Relaxed structures: Ba3Zn2P4

In Ba3Zn2P4, every P atom was replaced by As or Sb. Each began in the structure of Ba3Zn2P4, and the atoms and the lattice relaxed within its symmetry.

Ba3Zn2P4 (C2/m), relaxed in vdW-DF3-opt2 (Quantum ESPRESSO):
{"group": "C2/m", "cell": {"a": 16.45, "b": 4.339, "c": 6.985, "beta": 113.34}, "sites": [["Ba", "2a", 0, 0, 0], ["Ba", "4i", 0.1455, 0, 0.5807], ["P", "4i", 0.0112, 0.5, 0.6703], ["P", "4i", 0.206, 0, 0.1574], ["Zn", "4i", 0.1689, 0.5, 0.9602]]}

Ba3Zn2P4 (C2/m), relaxed in r2SCAN+SOC (our DFT code):
{"group": "C2/m", "cell": {"a": 16.58, "b": 4.369, "c": 7.043, "beta": 113.85}, "sites": [["Ba", "2a", 0, 0, 0], ["Ba", "4i", 0.1444, 0, 0.5792], ["P", "4i", 0.0128, 0.5, 0.6692], ["P", "4i", 0.2058, 0, 0.1535], ["Zn", "4i", 0.1706, 0.5, 0.9582]]}

Ba3Zn2P4 (C2/m), relaxed in HSE06 (our DFT code):
{"group": "C2/m", "cell": {"a": 16.554, "b": 4.369, "c": 7.036, "beta": 113.69}, "sites": [["Ba", "2a", 0, 0, 0], ["Ba", "4i", 0.1437, 0, 0.5791], ["P", "4i", 0.0123, 0.5, 0.6686], ["P", "4i", 0.2057, 0, 0.1572], ["Zn", "4i", 0.1713, 0.5, 0.96]]}

Ba3Zn2P4 (C2/m), relaxed in HISS (our DFT code):
{"group": "C2/m", "cell": {"a": 16.531, "b": 4.354, "c": 7.023, "beta": 113.83}, "sites": [["Ba", "2a", 0, 0, 0], ["Ba", "4i", 0.1439, 0, 0.5782], ["P", "4i", 0.0127, 0.5, 0.6683], ["P", "4i", 0.2057, 0, 0.1557], ["Zn", "4i", 0.1714, 0.5, 0.959]]}

Ba3Zn2As4 (C2/m), relaxed in r2SCAN (our DFT code):
{"group": "C2/m", "cell": {"a": 16.95, "b": 4.49, "c": 7.26, "beta": 113.48}, "sites": [["As", "4i", 0.0117, 0.5, 0.6797], ["As", "4i", 0.2061, 0, 0.1612], ["Ba", "2a", 0, 0, 0], ["Ba", "4i", 0.1442, 0, 0.5843], ["Zn", "4i", 0.1708, 0.5, 0.9601]]}

Ba3Zn2As4 (C2/m), relaxed in PBEsol (our DFT code):
{"group": "C2/m", "cell": {"a": 16.699, "b": 4.429, "c": 7.156, "beta": 113.31}, "sites": [["As", "4i", 0.0102, 0.5, 0.6805], ["As", "4i", 0.206, 0, 0.162], ["Ba", "2a", 0, 0, 0], ["Ba", "4i", 0.145, 0, 0.5874], ["Zn", "4i", 0.1689, 0.5, 0.9601]]}

Ba3Zn2As4 (C2/m), relaxed in r2SCAN+SOC (our DFT code):
{"group": "C2/m", "cell": {"a": 16.949, "b": 4.488, "c": 7.26, "beta": 113.47}, "sites": [["As", "4i", 0.0117, 0.5, 0.6798], ["As", "4i", 0.2061, 0, 0.1612], ["Ba", "2a", 0, 0, 0], ["Ba", "4i", 0.1442, 0, 0.5843], ["Zn", "4i", 0.1708, 0.5, 0.9602]]}

Ba3Zn2As4 (C2/m), relaxed in HSE06 (our DFT code):
{"group": "C2/m", "cell": {"a": 16.95, "b": 4.497, "c": 7.256, "beta": 113.4}, "sites": [["As", "4i", 0.0113, 0.5, 0.6788], ["As", "4i", 0.206, 0, 0.1644], ["Ba", "2a", 0, 0, 0], ["Ba", "4i", 0.1433, 0, 0.5839], ["Zn", "4i", 0.1717, 0.5, 0.9618]]}

Ba3Zn2As4 (C2/m), relaxed in HISS (our DFT code):
{"group": "C2/m", "cell": {"a": 16.925, "b": 4.48, "c": 7.241, "beta": 113.54}, "sites": [["As", "4i", 0.0118, 0.5, 0.6784], ["As", "4i", 0.206, 0, 0.1628], ["Ba", "2a", 0, 0, 0], ["Ba", "4i", 0.1435, 0, 0.5827], ["Zn", "4i", 0.1718, 0.5, 0.9608]]}

Ba3Zn2Sb4 (C2/m), relaxed in PBEsol (our DFT code):
{"group": "C2/m", "cell": {"a": 17.573, "b": 4.72, "c": 7.58, "beta": 112.99}, "sites": [["Ba", "2a", 0, 0, 0], ["Ba", "4i", 0.1446, 0, 0.6015], ["Sb", "4i", 0.0061, 0.5, 0.6905], ["Sb", "4i", 0.2062, 0, 0.1676], ["Zn", "4i", 0.1664, 0.5, 0.9602]]}

Ba3Zn2Sb4 (C2/m), relaxed in vdW-DF3-opt2 (Quantum ESPRESSO):
{"group": "C2/m", "cell": {"a": 17.669, "b": 4.76, "c": 7.611, "beta": 112.66}, "sites": [["Ba", "2a", 0, 0, 0], ["Ba", "4i", 0.1445, 0, 0.5997], ["Sb", "4i", 0.0057, 0.5, 0.6906], ["Sb", "4i", 0.2063, 0, 0.1725], ["Zn", "4i", 0.1671, 0.5, 0.9621]]}

Ba3Zn2Sb4 (C2/m), relaxed in r2SCAN+SOC (our DFT code):
{"group": "C2/m", "cell": {"a": 17.926, "b": 4.777, "c": 7.719, "beta": 113.24}, "sites": [["Ba", "2a", 0, 0, 0], ["Ba", "4i", 0.1443, 0, 0.5963], ["Sb", "4i", 0.0094, 0.5, 0.6905], ["Sb", "4i", 0.2061, 0, 0.1676], ["Zn", "4i", 0.1694, 0.5, 0.9604]]}

Ba3Zn2Sb4 (C2/m), relaxed in HSE06 (our DFT code):
{"group": "C2/m", "cell": {"a": 17.917, "b": 4.784, "c": 7.704, "beta": 113.24}, "sites": [["Ba", "2a", 0, 0, 0], ["Ba", "4i", 0.1436, 0, 0.5953], ["Sb", "4i", 0.009, 0.5, 0.6892], ["Sb", "4i", 0.2062, 0, 0.1707], ["Zn", "4i", 0.1702, 0.5, 0.962]]}

Ba3Zn2Sb4 (C2/m), relaxed in HISS (our DFT code):
{"group": "C2/m", "cell": {"a": 17.914, "b": 4.773, "c": 7.696, "beta": 113.41}, "sites": [["Ba", "2a", 0, 0, 0], ["Ba", "4i", 0.1437, 0, 0.5936], ["Sb", "4i", 0.0098, 0.5, 0.6889], ["Sb", "4i", 0.2062, 0, 0.1691], ["Zn", "4i", 0.1705, 0.5, 0.9609]]}

Ba3Zn2As4 (C2/m), held on the lattice of Ba3Zn2P4, relaxed in r2SCAN (our DFT code):
{"group": "C2/m", "cell": {"a": 16.579, "b": 4.367, "c": 7.043, "beta": 113.82}, "sites": [["As", "4i", 0.0111, 0.5, 0.6815], ["As", "4i", 0.2069, 0, 0.1668], ["Ba", "2a", 0, 0, 0], ["Ba", "4i", 0.145, 0, 0.5799], ["Zn", "4i", 0.1694, 0.5, 0.9616]]}

Ba3Zn2As4 (C2/m), held on the lattice of Ba3Zn2P4, relaxed in PBEsol (our DFT code):
{"group": "C2/m", "cell": {"a": 16.328, "b": 4.308, "c": 6.935, "beta": 113.78}, "sites": [["As", "4i", 0.0095, 0.5, 0.6823], ["As", "4i", 0.207, 0, 0.1685], ["Ba", "2a", 0, 0, 0], ["Ba", "4i", 0.1455, 0, 0.5831], ["Zn", "4i", 0.1678, 0.5, 0.962]]}

Ba3Zn2As4 (C2/m), held on the lattice of Ba3Zn2P4, relaxed in r2SCAN+SOC (our DFT code):
{"group": "C2/m", "cell": {"a": 16.578, "b": 4.366, "c": 7.043, "beta": 113.82}, "sites": [["As", "4i", 0.0111, 0.5, 0.6816], ["As", "4i", 0.2069, 0, 0.1669], ["Ba", "2a", 0, 0, 0], ["Ba", "4i", 0.1449, 0, 0.5799], ["Zn", "4i", 0.1694, 0.5, 0.9617]]}

Ba3Zn2As4 (C2/m), held on the lattice of Ba3Zn2P4, relaxed in HSE06 (our DFT code):
{"group": "C2/m", "cell": {"a": 16.553, "b": 4.369, "c": 7.036, "beta": 113.68}, "sites": [["As", "4i", 0.0106, 0.5, 0.6806], ["As", "4i", 0.2069, 0, 0.1704], ["Ba", "2a", 0, 0, 0], ["Ba", "4i", 0.1441, 0, 0.58], ["Zn", "4i", 0.1702, 0.5, 0.9631]]}

Ba3Zn2As4 (C2/m), held on the lattice of Ba3Zn2P4, relaxed in HISS (our DFT code):
{"group": "C2/m", "cell": {"a": 16.53, "b": 4.355, "c": 7.022, "beta": 113.82}, "sites": [["As", "4i", 0.0112, 0.5, 0.6802], ["As", "4i", 0.2069, 0, 0.1688], ["Ba", "2a", 0, 0, 0], ["Ba", "4i", 0.1442, 0, 0.5789], ["Zn", "4i", 0.1704, 0.5, 0.9622]]}
